Relaxed structures: NaO2I

In NaO2I, every Na atom was replaced by Li, K or Cs. Each began in the structure of NaO2I, and the atoms and the lattice relaxed within its symmetry.

KO2I (C2/c), unstable to distortion according to a learned potential, relaxed in r2SCAN (VASP):
{"group": "C2/c", "cell": {"a": 7.44, "b": 7.308, "c": 7.319, "beta": 120.45}, "sites": [["I", "4e", 0, 0.3763, 0.75], ["K", "4e", 0, 0.1327, 0.25], ["O", "8f", 0.2238, 0.4622, 0.3386]]}

CsO2I (C2/c), relaxed in r2SCAN (VASP):
{"group": "C2/c", "cell": {"a": 7.664, "b": 7.761, "c": 7.531, "beta": 119.03}, "sites": [["Cs", "4e", 0, 0.0644, 0.75], ["I", "4e", 0, 0.4536, 0.25], ["O", "8f", 0.0225, 0.3018, 0.0682]]}
